Relaxed structures: Ce2N2Se

Films of Ce2N2Se with (10-11) faces were cut to different thicknesses. Each has the bulk's composition, and bare surfaces. The in-plane lattice was held at the bulk's, and all atoms relaxed.

The (10-11) surface of Ce2N2Se (P-3m1), 6.1 Å film, relaxed in HSE06:
10
Lattice="3.8997 0 0 -1.9499 7.6964 0 0 0 18.276" pbc="T T F"
Ce 0 6.358 6.809
Se 1.95 1.417 7.579
N 0 4.52 7.651
N 1.95 6.421 7.738
Ce 1.95 4.178 8.716
Ce 0 0.268 9.56
N 1.95 5.721 10.538
N 0 7.622 10.625
Se 0 3.029 10.697
Ce 0 5.784 11.467

The (10-11) surface of Ce2N2Se (P-3m1), 6.1 Å film, relaxed in PBEsol:
10
Lattice="3.8914 0 0 -1.9457 7.6799 0 0 0 18.276" pbc="T T F"
Ce 0 6.386 6.779
Se 1.946 1.417 7.608
N 0 4.517 7.627
N 1.946 6.424 7.742
Ce 1.946 4.171 8.699
Ce 0 0.266 9.577
N 1.946 5.692 10.534
N 0 7.6 10.649
Se 0 3.02 10.668
Ce 0 5.73 11.497

The (10-11) surface of Ce2N2Se (P-3m1), 6.1 Å film, relaxed in r2SCAN:
10
Lattice="3.9296 0 0 -1.9648 7.7689 0 0 0 18.276" pbc="T T F"
Ce 0 6.439 6.786
Se 1.965 1.437 7.562
N 0 4.57 7.656
N 1.965 6.492 7.722
Ce 1.965 4.207 8.709
Ce 0 0.28 9.567
N 1.965 5.765 10.554
N 0 7.687 10.62
Se 0 3.05 10.714
Ce 0 5.818 11.49

The (10-11) surface of Ce2N2Se (P-3m1), 9.1 Å film, relaxed in HSE06:
15
Lattice="3.8997 0 0 -1.9499 7.6964 0 0 0 21.3042" pbc="T T F"
Ce 0 6.368 6.743
Se 1.95 1.379 7.636
N 0 4.553 7.642
N 1.95 6.41 7.66
Ce 1.95 4.275 8.71
Ce 0 0.173 9.574
N 1.95 5.782 10.452
Se 0 2.964 10.652
N 1.95 0.146 10.852
Ce 0 5.755 11.73
Ce 1.95 1.653 12.594
N 0 7.214 13.644
N 0 1.375 13.662
Se 1.95 4.548 13.669
Ce 1.95 7.256 14.561

The (10-11) surface of Ce2N2Se (P-3m1), 9.1 Å film, relaxed in PBEsol:
15
Lattice="3.8914 0 0 -1.9457 7.6799 0 0 0 21.3042" pbc="T T F"
Ce 0 6.383 6.726
Se 1.946 1.39 7.645
N 0 4.539 7.639
N 1.946 6.414 7.672
Ce 1.946 4.248 8.715
Ce 0 0.19 9.572
N 1.946 5.762 10.461
Se 0 2.958 10.652
N 1.946 0.153 10.844
Ce 0 5.725 11.733
Ce 1.946 1.667 12.59
N 0 7.181 13.633
N 0 1.376 13.666
Se 1.946 4.525 13.66
Ce 1.946 7.212 14.578

The (10-11) surface of Ce2N2Se (P-3m1), 9.1 Å film, relaxed in r2SCAN:
15
Lattice="3.9296 0 0 -1.9648 7.7689 0 0 0 21.3042" pbc="T T F"
Ce 0 6.45 6.707
Se 1.965 1.404 7.607
N 0 4.603 7.626
N 1.965 6.484 7.636
Ce 1.965 4.304 8.693
Ce 0 0.187 9.566
N 1.965 5.835 10.457
Se 0 2.992 10.652
N 1.965 0.149 10.847
Ce 0 5.797 11.738
Ce 1.965 1.68 12.611
N 0 1.381 13.678
Se 1.965 4.579 13.697
N 0 7.268 13.668
Ce 1.965 7.303 14.597

The (10-11) surface of Ce2N2Se (P-3m1), 12.1 Å film, relaxed in HSE06:
20
Lattice="3.8997 0 0 -1.9499 7.6964 0 0 0 24.3325" pbc="T T F"
Ce 0 6.343 6.742
Se 1.95 1.378 7.591
N 0 4.544 7.674
N 1.95 6.4 7.655
Ce 1.95 4.271 8.739
Ce 0 0.194 9.533
N 1.95 5.802 10.463
Se 0 2.956 10.677
N 1.95 0.151 10.794
Ce 0 5.825 11.718
Ce 1.95 1.585 12.615
N 0 7.259 13.539
Se 1.95 4.454 13.655
N 0 1.608 13.87
Ce 1.95 7.216 14.799
Ce 0 3.139 15.593
N 0 1.01 16.678
N 1.95 2.866 16.658
Se 0 6.031 16.741
Ce 1.95 1.067 17.59

The (10-11) surface of Ce2N2Se (P-3m1), 12.1 Å film, relaxed in PBEsol:
20
Lattice="3.8914 0 0 -1.9457 7.6799 0 0 0 24.3325" pbc="T T F"
Ce 0 6.361 6.727
Se 1.946 1.389 7.608
N 0 4.531 7.667
N 1.946 6.403 7.67
Ce 1.946 4.245 8.742
Ce 0 0.204 9.539
N 1.946 5.78 10.476
Se 0 2.955 10.676
N 1.946 0.16 10.794
Ce 0 5.784 11.736
Ce 1.946 1.61 12.596
N 0 7.234 13.538
Se 1.946 4.44 13.657
N 0 1.614 13.857
Ce 1.946 7.19 14.793
Ce 0 3.149 15.591
N 0 0.991 16.663
N 1.946 2.863 16.666
Se 0 6.005 16.724
Ce 1.946 1.033 17.606

The (10-11) surface of Ce2N2Se (P-3m1), 12.1 Å film, relaxed in r2SCAN:
20
Lattice="3.9296 0 0 -1.9648 7.7689 0 0 0 24.3325" pbc="T T F"
Ce 0 6.429 6.693
Se 1.965 1.407 7.554
N 0 4.598 7.644
N 1.965 6.478 7.618
Ce 1.965 4.303 8.708
Ce 0 0.208 9.515
N 1.965 5.859 10.455
Se 0 2.987 10.664
N 1.965 0.16 10.781
Ce 0 5.866 11.721
Ce 1.965 1.614 12.612
N 0 7.32 13.552
Se 1.965 4.492 13.669
N 0 1.621 13.878
Ce 1.965 7.272 14.818
Ce 0 3.176 15.624
N 0 1.002 16.715
N 1.965 2.882 16.689
Se 0 6.073 16.779
Ce 1.965 1.05 17.64

The (10-11) surface of Ce2N2Se (P-3m1), 15.1 Å film, relaxed in HSE06:
25
Lattice="3.8997 0 0 -1.9499 7.6964 0 0 0 27.3607" pbc="T T F"
Ce 0 6.349 6.739
Se 1.95 1.381 7.588
N 0 4.549 7.665
N 1.95 6.403 7.656
Ce 1.95 4.277 8.735
Ce 0 0.191 9.531
N 1.95 5.803 10.47
Se 0 2.965 10.658
N 1.95 0.152 10.788
Ce 0 5.827 11.73
Ce 1.95 1.608 12.582
N 0 7.28 13.541
Se 1.95 4.446 13.68
N 0 1.612 13.82
Ce 1.95 7.283 14.779
Ce 0 3.065 15.63
N 0 1.043 16.573
Se 0 5.926 16.702
N 1.95 3.089 16.89
Ce 1.95 1.005 17.83
Ce 1.95 4.615 18.626
N 1.95 2.489 19.705
N 0 4.343 19.695
Se 1.95 7.511 19.772
Ce 0 2.543 20.622

The (10-11) surface of Ce2N2Se (P-3m1), 15.1 Å film, relaxed in PBEsol:
25
Lattice="3.8914 0 0 -1.9457 7.6799 0 0 0 27.3607" pbc="T T F"
Ce 0 6.363 6.725
Se 1.946 1.389 7.609
N 0 4.533 7.663
N 1.946 6.403 7.672
Ce 1.946 4.249 8.741
Ce 0 0.199 9.54
N 1.946 5.779 10.485
Se 0 2.961 10.662
N 1.946 0.157 10.792
Ce 0 5.786 11.75
Ce 1.946 1.626 12.572
N 0 7.253 13.546
Se 1.946 4.436 13.68
N 0 1.62 13.814
Ce 1.946 7.247 14.789
Ce 0 3.087 15.611
N 0 1.036 16.568
Se 0 5.912 16.699
N 1.946 3.094 16.876
Ce 1.946 0.994 17.821
Ce 1.946 4.624 18.62
N 1.946 2.469 19.689
N 0 4.34 19.698
Se 1.946 7.484 19.751
Ce 0 2.51 20.635

The (10-11) surface of Ce2N2Se (P-3m1), 15.1 Å film, relaxed in r2SCAN:
25
Lattice="3.9296 0 0 -1.9648 7.7689 0 0 0 27.3607" pbc="T T F"
Ce 0 6.435 6.676
Se 1.965 1.41 7.538
N 0 4.603 7.623
N 1.965 6.481 7.605
Ce 1.965 4.31 8.692
Ce 0 0.206 9.499
N 1.965 5.861 10.449
Se 0 2.998 10.634
N 1.965 0.162 10.763
Ce 0 5.87 11.721
Ce 1.965 1.637 12.568
N 0 7.344 13.541
Se 1.965 4.488 13.68
N 0 1.631 13.82
Ce 1.965 7.339 14.793
Ce 0 3.106 15.64
N 0 1.045 16.598
Se 0 5.978 16.727
N 1.965 3.115 16.912
Ce 1.965 1.001 17.861
Ce 1.965 4.665 18.669
N 0 4.372 19.738
N 1.965 2.495 19.755
Se 1.965 7.566 19.823
Ce 0 2.541 20.685
